Crystal record: AuAg4 (I4/mmm)

The starting structure is a calculated one from the Alexandria database (agm003194887).

Method
r2SCAN: meta-GGA DFT (our DFT code), gave the structure
PBEsol: plane-wave DFT (our DFT code), relaxed for itself
PET-OMat-S: machine-learned potential, relaxed for itself

Computing times, on virtual CPUs of a shared AMD EPYC server
Method | k-points | One run
r2SCAN (our DFT code) | 13×13×13 | 1.7 min on 1 CPU
r2SCAN (VASP) | 13×13×13 | not given
PBEsol (our DFT code) | 13×13×13 | 67 s on 1 CPU
MS0 (VASP) | 13×13×13 | not given
r2SCAN+SOC (our DFT code) | 13×13×13 | 73 s on 4 CPUs
HSE06 (our DFT code) | 12×12×12 | 39 s on 16 CPUs
PET-OMat-S | n/a | under 1 s on 1 CPU
One run is the wall time to compute the 5-atom cell from scratch, at fixed geometry with those k-points, plus any analysis of its bands, orbitals and charges, which differs between methods.

The density of states is a broadened average over interpolated bands, and can be 20% or more from the value at the Fermi level itself.

Structure
The crystal is tetragonal (I4/mmm). Its primitive cell in extended XYZ format, in Å:
5
Lattice="0 -2.8826 0 -2.8826 0 0 1.4413 -1.4413 -10.4142" pbc="T T T"
Ag -1.441 -1.441 -6.247
Ag 0 -2.883 -4.167
Ag -1.441 -1.441 -2.094
Ag 0 -2.883 -8.321
Au 0 0 0

Properties
Property | r2SCAN | PBEsol | PET-OMat-S
Formation energy (eV/atom) | −0.035 | −0.027 | −0.031
Volume per atom (Å³) | 17.31 | 16.70 | 17.83
Bulk modulus (GPa) | n/a | 130 | 95
Density of states at E_F (states/eV per atom) | 0.24 | 0.24 | n/a
Shear modulus (GPa) | n/a | 34 | 22
Debye temperature from elasticity (K) | n/a | 217 | 176
Highest phonon at Γ (cm⁻¹) | n/a | 169 | 151

It has no band gap in r2SCAN. It has none in HSE06 either.

Experiment
A sample of this composition has been made, with a cell that fits Fm-3m (McKeehan, 1922).

Stability
At 0 K, PBEsol finds no imaginary vibration at the zone centre.